Computed properties of Na3RbF4 (Imma)

Na3RbF4 was derived from Cs3RbF4 (Cmmm; itself made from CsF by substitution) by replacing Cs by Na, then rearranging the Rb and Na atoms into a pattern of space group Imma.

Structure relaxed by PBE in the program GPAW. Also run on that structure: the hybrid HSE06@PBE (GPAW). Relaxed separately: the machine-learned potential SevenNet-0.

Computing times, on virtual CPUs of a shared server
Method | k-points | One run
PBE (GPAW) | 5×5×5 | 3.6 min on 6 CPUs
MS2 (GPAW) | 5×5×5 | 29 min on 8 CPUs
HSE06@PBE (GPAW) | 3×3×3 | 6.3 min on 4 CPUs
SevenNet-0 | n/a | under 1 s on 1 CPU
One run is the wall time to compute the 16-atom cell from scratch, at fixed geometry with those k-points, plus any analysis of its bands, orbitals and charges, which differs between methods.

A machine-learned potential finds that this structure, once disturbed, distorts and gains at least 28 meV per atom.

The crystal is orthorhombic (Imma). Its primitive cell in extended XYZ format, in Å:
16
Lattice="0 -7.2387 0 -3.6478 -3.6193 5.1134 -3.6478 -3.6193 -5.1134" pbc="T T T"
F -3.648 -7.239 2.771
F -3.648 -3.619 2.771
F -5.105 -5.429 0
F -5.513 -9.048 0
F -1.783 -5.429 0
F -2.19 -9.048 0
F -3.648 -7.239 -2.771
F -3.648 -3.619 -2.771
Na 0 0 0
Na 0 -3.619 0
Na -1.824 -5.429 -2.557
Na -1.824 -5.429 2.557
Na -3.648 -7.239 0
Na -3.648 -3.619 0
Rb -1.824 -1.81 -2.557
Rb -1.824 -1.81 2.557

Property | Method and value
Band gap (eV) | PBE gives 4.79, HSE06@PBE gives 6.84
Formation energy (eV/atom) | PBE gives −2.552, SevenNet-0 gives −2.557
Volume per atom (Å³) | PBE gives 16.88, SevenNet-0 gives 16.47
Harmonic-mean electron mass (m_e) | PBE gives 0.558

In PBE the gap is direct in this ordered cell; the valence edge is mainly F p; the conduction edge is mainly Na s and F s. Local-orbital PBE+D3 in the program CP2K disagrees on the harmonic-mean electron mass, giving 1.050 m_e.

At 0 K, PBE finds it unstable, with imaginary vibration at the zone centre (down to 76i cm⁻¹). In PBE another ordering, of space group Cmmm, lies 57 meV/atom lower.